Relaxed structures: AgGaO2

The amount of N in AgGaO2 was varied, by putting it in place of one O atom in cells of 32 and 8 atoms. In each cell the atoms and the lattice relaxed.

N substituting for O in AgGaO2 (P63/mmc), 6.25% N, spin-polarized, relaxed in PBE (VASP):
{"group": "P3m1", "cell": {"a": 6.093, "c": 12.461}, "sites": [["Ag", "1a", 0, 0, 0.2535], ["Ag", "1c", "2/3", "1/3", 0.747], ["Ag", "3d", 0.0015, 0.5008, 0.2507], ["Ag", "3d", 0.1676, 0.3353, 0.7504], ["Ga", "1b", "1/3", "2/3", 0.0004], ["Ga", "1b", "1/3", "2/3", 0.5022], ["Ga", "3d", 0.3287, 0.1643, 0.4959], ["Ga", "3d", 0.3331, 0.1665, 0.0004], ["N", "1a", 0, 0, 0.417], ["O", "1a", 0, 0, 0.0824], ["O", "1c", "2/3", "1/3", 0.5775], ["O", "1c", "2/3", "1/3", 0.9185], ["O", "3d", 0.0032, 0.5016, 0.4182], ["O", "3d", 0.1666, 0.3333, 0.9197], ["O", "3d", 0.1681, 0.3361, 0.5835], ["O", "3d", 0.5002, 0.0003, 0.0816]]}

N substituting for O in AgGaO2 (P63/mmc), 25% N, spin-polarized, relaxed in PBE (VASP):
8
Lattice="3.0445 0 0 -1.5223 2.6366 0 0 0 12.5087" pbc="T T T"
Ga 0 0 0.011
O 0 1.758 1.028
Ag 0 1.758 3.143
N 0 1.758 5.167
Ga 0 0 6.232
O 1.522 0.879 7.299
Ag 1.522 0.879 9.392
O 1.522 0.879 11.51
